Relaxed structures: LiCo2SbSe4

Biaxial strain was applied to LiCo2SbSe4 in the (001) plane. Positive strain is tensile. Indices refer to the conventional cell of the ordered crystal (I-42m). The atoms and the rest of the lattice relaxed, so that the only stress is the imposed one.

LiCo2SbSe4 (I-42m), relaxed in PBEsol (VASP):
{"group": "I-42m", "cell": {"a": 5.424, "c": 11.825}, "sites": [["Co", "4d", 0, 0.5, 0.25], ["Li", "2a", 0, 0, 0], ["Sb", "2b", 0, 0, 0.5], ["Se", "8i", 0.2344, 0.2344, 0.8495]]}

LiCo2SbSe4 (I-42m), -0.5% biaxial strain in the (001) plane, relaxed in r2SCAN (VASP):
{"group": "I-42m", "cell": {"a": 5.435, "c": 11.997}, "sites": [["Co", "4d", 0, 0.5, 0.25], ["Li", "2a", 0, 0, 0], ["Sb", "2b", 0, 0, 0.5], ["Se", "8i", 0.2354, 0.2354, 0.8507]]}

LiCo2SbSe4 (I-42m), -0.5% biaxial strain in the (001) plane, relaxed in PBEsol (VASP):
{"group": "I-42m", "cell": {"a": 5.398, "c": 11.904}, "sites": [["Co", "4d", 0, 0.5, 0.25], ["Li", "2a", 0, 0, 0], ["Sb", "2b", 0, 0, 0.5], ["Se", "8i", 0.234, 0.234, 0.8498]]}

LiCo2SbSe4 (I-42m), -1% biaxial strain in the (001) plane, relaxed in r2SCAN (VASP):
{"group": "I-42m", "cell": {"a": 5.407, "c": 12.077}, "sites": [["Co", "4d", 0, 0.5, 0.25], ["Li", "2a", 0, 0, 0], ["Sb", "2b", 0, 0, 0.5], ["Se", "8i", 0.235, 0.235, 0.8509]]}

LiCo2SbSe4 (I-42m), -1% biaxial strain in the (001) plane, relaxed in PBEsol (VASP):
{"group": "I-42m", "cell": {"a": 5.371, "c": 11.987}, "sites": [["Co", "4d", 0, 0.5, 0.25], ["Li", "2a", 0, 0, 0], ["Sb", "2b", 0, 0, 0.5], ["Se", "8i", 0.2336, 0.2336, 0.8501]]}

LiCo2SbSe4 (I-42m), -1.5% biaxial strain in the (001) plane, relaxed in r2SCAN (VASP):
{"group": "I-42m", "cell": {"a": 5.38, "c": 12.161}, "sites": [["Co", "4d", 0, 0.5, 0.25], ["Li", "2a", 0, 0, 0], ["Sb", "2b", 0, 0, 0.5], ["Se", "8i", 0.2347, 0.2347, 0.8512]]}

LiCo2SbSe4 (I-42m), -1.5% biaxial strain in the (001) plane, relaxed in PBEsol (VASP):
{"group": "I-42m", "cell": {"a": 5.344, "c": 12.07}, "sites": [["Co", "4d", 0, 0.5, 0.25], ["Li", "2a", 0, 0, 0], ["Sb", "2b", 0, 0, 0.5], ["Se", "8i", 0.2332, 0.2332, 0.8504]]}

LiCo2SbSe4 (I-42m), -1.5% biaxial strain in the (001) plane, other dimensions held, relaxed in r2SCAN (VASP):
{"group": "I-42m", "cell": {"a": 5.38, "c": 11.92}, "sites": [["Co", "4d", 0, 0.5, 0.25], ["Li", "2a", 0, 0, 0], ["Sb", "2b", 0, 0, 0.5], ["Se", "8i", 0.2334, 0.2334, 0.8518]]}

LiCo2SbSe4 (I-42m), -1.5% biaxial strain in the (001) plane, other dimensions held, relaxed in PBEsol (VASP):
{"group": "I-42m", "cell": {"a": 5.344, "c": 11.821}, "sites": [["Co", "4d", 0, 0.5, 0.25], ["Li", "2a", 0, 0, 0], ["Sb", "2b", 0, 0, 0.5], ["Se", "8i", 0.2316, 0.2316, 0.851]]}
